Relaxed structures: LaYO3

In LaYO3, every La atom was replaced by Al or Lu. Each began in the structure of LaYO3, and the atoms and the lattice relaxed within its symmetry.

LaYO3 (P3m1), relaxed in PBEsol (VASP):
{"group": "P3m1", "cell": {"a": 3.779, "c": 5.912}, "sites": [["La", "1c", "2/3", "1/3", 0.2317], ["O", "1a", 0, 0, 0.3666], ["O", "1b", "1/3", "2/3", 0.998], ["O", "1c", "2/3", "1/3", 0.6643], ["Y", "1a", 0, 0, 0.7395]]}

LaYO3 (P3m1), relaxed in SCAN (VASP):
{"group": "P3m1", "cell": {"a": 3.793, "c": 5.984}, "sites": [["La", "1c", "2/3", "1/3", 0.2333], ["O", "1a", 0, 0, 0.3671], ["O", "1b", "1/3", "2/3", 0.9965], ["O", "1c", "2/3", "1/3", 0.6635], ["Y", "1a", 0, 0, 0.7396]]}

AlYO3 (P3m1), relaxed in PBEsol (VASP):
{"group": "P3m1", "cell": {"a": 3.316, "c": 6.203}, "sites": [["Al", "1c", "2/3", "1/3", 0.3211], ["O", "1a", 0, 0, 0.2892], ["O", "1b", "1/3", "2/3", 0.9729], ["O", "1c", "2/3", "1/3", 0.6079], ["Y", "1a", 0, 0, 0.8089]]}

AlYO3 (P3m1), relaxed in SCAN (VASP):
{"group": "P3m1", "cell": {"a": 3.305, "c": 6.369}, "sites": [["Al", "1c", "2/3", "1/3", 0.3285], ["O", "1a", 0, 0, 0.2914], ["O", "1b", "1/3", "2/3", 0.9672], ["O", "1c", "2/3", "1/3", 0.6047], ["Y", "1a", 0, 0, 0.8081]]}

LuYO3 (P3m1), relaxed in PBEsol (VASP):
{"group": "P3m1", "cell": {"a": 3.601, "c": 5.748}, "sites": [["Lu", "1c", "2/3", "1/3", 0.254], ["O", "1a", 0, 0, 0.3484], ["O", "1b", "1/3", "2/3", 0.9991], ["O", "1c", "2/3", "1/3", 0.6417], ["Y", "1a", 0, 0, 0.7568]]}

LuYO3 (P3m1), relaxed in PBE (GPAW):
{"group": "P3m1", "cell": {"a": 3.631, "c": 5.86}, "sites": [["Lu", "1c", "2/3", "1/3", 0.2551], ["O", "1a", 0, 0, 0.3493], ["O", "1b", "1/3", "2/3", 0.9984], ["O", "1c", "2/3", "1/3", 0.6421], ["Y", "1a", 0, 0, 0.7551]]}

LuYO3 (P3m1), relaxed in SCAN (VASP):
{"group": "P3m1", "cell": {"a": 3.607, "c": 5.789}, "sites": [["Lu", "1c", "2/3", "1/3", 0.2555], ["O", "1a", 0, 0, 0.3469], ["O", "1b", "1/3", "2/3", 0.9991], ["O", "1c", "2/3", "1/3", 0.6407], ["Y", "1a", 0, 0, 0.7578]]}

LuYO3 (P3m1), held on the lattice of LaYO3, relaxed in PBEsol (VASP):
{"group": "P3m1", "cell": {"a": 3.779, "c": 5.912}, "sites": [["Lu", "1c", "2/3", "1/3", 0.2638], ["O", "1a", 0, 0, 0.3485], ["O", "1b", "1/3", "2/3", 0.9948], ["O", "1c", "2/3", "1/3", 0.6412], ["Y", "1a", 0, 0, 0.7516]]}

LuYO3 (P3m1), held on the lattice of LaYO3, relaxed in SCAN (VASP):
{"group": "P3m1", "cell": {"a": 3.793, "c": 5.984}, "sites": [["Lu", "1c", "2/3", "1/3", 0.2686], ["O", "1a", 0, 0, 0.3461], ["O", "1b", "1/3", "2/3", 0.9907], ["O", "1c", "2/3", "1/3", 0.6392], ["Y", "1a", 0, 0, 0.7554]]}
